Relaxed structures: IrGaGe2

Films of IrGaGe2 were cut with (001), (010) or (110) faces. Each has the bulk's composition, and bare surfaces. Indices refer to the conventional cell of the ordered crystal (Cmcm). The in-plane lattice was held at the bulk's, and all atoms relaxed.

The (001) surface of IrGaGe2 (Cmcm), 11.7 Å film, relaxed in r2SCAN:
12
Lattice="4.7112 -0.0005 0 -1.6323 3.5665 0 0 0 23.9864" pbc="T T F"
Ge 2.9 1.327 6.649
Ga 0.653 0.299 7.78
Ir 1.424 2.808 8.164
Ge 2.791 1.277 9.7
Ge 0.25 2.271 10.361
Ir 1.601 0.733 11.993
Ga 2.402 3.256 11.993
Ge 0.25 2.271 13.625
Ge 2.791 1.277 14.287
Ir 1.424 2.808 15.822
Ga 0.653 0.299 16.207
Ge 2.9 1.327 17.337

The (001) surface of IrGaGe2 (Cmcm), 11.7 Å film, relaxed in PBEsol:
12
Lattice="4.7099 0 0 -1.6314 3.5645 0 0 0 23.9864" pbc="T T F"
Ge 2.924 1.338 6.699
Ga 0.649 0.297 7.843
Ir 1.413 2.802 8.191
Ge 2.788 1.276 9.714
Ge 0.242 2.266 10.386
Ir 1.601 0.733 11.993
Ga 2.402 3.255 11.993
Ge 0.242 2.266 13.6
Ge 2.788 1.276 14.272
Ir 1.413 2.802 15.795
Ga 0.649 0.297 16.143
Ge 2.924 1.338 17.287

The (001) surface of IrGaGe2 (Cmcm), 11.7 Å film, relaxed in r2SCAN+SOC:
12
Lattice="4.7112 -0.0026 0 -1.6338 3.5698 0 0 0 23.9864" pbc="T T F"
Ge 2.887 1.321 6.652
Ga 0.652 0.299 7.788
Ir 1.425 2.811 8.166
Ge 2.793 1.278 9.701
Ge 0.252 2.274 10.362
Ir 1.604 0.734 11.993
Ga 2.404 3.259 11.993
Ge 0.252 2.274 13.624
Ge 2.793 1.278 14.285
Ir 1.425 2.811 15.821
Ga 0.652 0.299 16.198
Ge 2.887 1.321 17.334

The (010) surface of IrGaGe2 (Cmcm), 12.8 Å film, relaxed in r2SCAN:
24
Lattice="7.8651 0 0 0 3.9223 0 0 0 24.4087" pbc="T T F"
Ga 5.899 0 6.278
Ge 0.39 1.961 6.835
Ge 3.543 1.961 6.835
Ir 1.966 0 7.732
Ir 5.899 1.961 8.338
Ge 4.295 0 8.76
Ge 7.502 0 8.76
Ga 1.966 1.961 9.336
Ga 5.899 1.961 10.794
Ge 0.337 0 11.201
Ge 3.595 0 11.201
Ir 1.966 1.961 11.838
Ir 5.899 0 12.57
Ge 4.27 1.961 13.208
Ge 7.528 1.961 13.208
Ga 1.966 0 13.614
Ga 5.899 0 15.073
Ge 0.363 1.961 15.649
Ge 3.57 1.961 15.649
Ir 1.966 0 16.071
Ir 5.899 1.961 16.677
Ge 4.322 0 17.573
Ge 7.475 0 17.573
Ga 1.966 1.961 18.13

The (010) surface of IrGaGe2 (Cmcm), 12.8 Å film, relaxed in PBEsol:
24
Lattice="7.7918 0 0 0 3.9202 0 0 0 24.4087" pbc="T T F"
Ga 5.844 0 6.28
Ge 0.383 1.96 6.83
Ge 3.513 1.96 6.83
Ir 1.948 0 7.722
Ir 5.844 1.96 8.337
Ge 4.261 0 8.765
Ge 7.427 0 8.765
Ga 1.948 1.96 9.338
Ga 5.844 1.96 10.793
Ge 0.339 0 11.199
Ge 3.557 0 11.199
Ir 1.948 1.96 11.84
Ir 5.844 0 12.568
Ge 4.235 1.96 13.21
Ge 7.452 1.96 13.21
Ga 1.948 0 13.615
Ga 5.844 0 15.071
Ge 0.365 1.96 15.644
Ge 3.531 1.96 15.644
Ir 1.948 0 16.071
Ir 5.844 1.96 16.687
Ge 4.279 0 17.579
Ge 7.409 0 17.579
Ga 1.948 1.96 18.128

The (010) surface of IrGaGe2 (Cmcm), 12.8 Å film, relaxed in r2SCAN+SOC:
24
Lattice="7.8578 0 0 0 3.9259 0 0 0 24.4087" pbc="T T F"
Ga 5.893 0 6.239
Ge 0.38 1.963 6.844
Ge 3.548 1.963 6.844
Ir 1.964 0 7.725
Ir 5.893 1.963 8.338
Ge 4.296 0 8.763
Ge 7.491 0 8.763
Ga 1.964 1.963 9.334
Ga 5.893 1.963 10.795
Ge 0.339 0 11.202
Ge 3.59 0 11.202
Ir 1.964 1.963 11.838
Ir 5.893 0 12.57
Ge 4.268 1.963 13.207
Ge 7.519 1.963 13.207
Ga 1.964 0 13.614
Ga 5.893 0 15.075
Ge 0.367 1.963 15.646
Ge 3.562 1.963 15.646
Ir 1.964 0 16.07
Ir 5.893 1.963 16.684
Ge 4.309 0 17.565
Ge 7.477 0 17.565
Ga 1.964 1.963 18.17
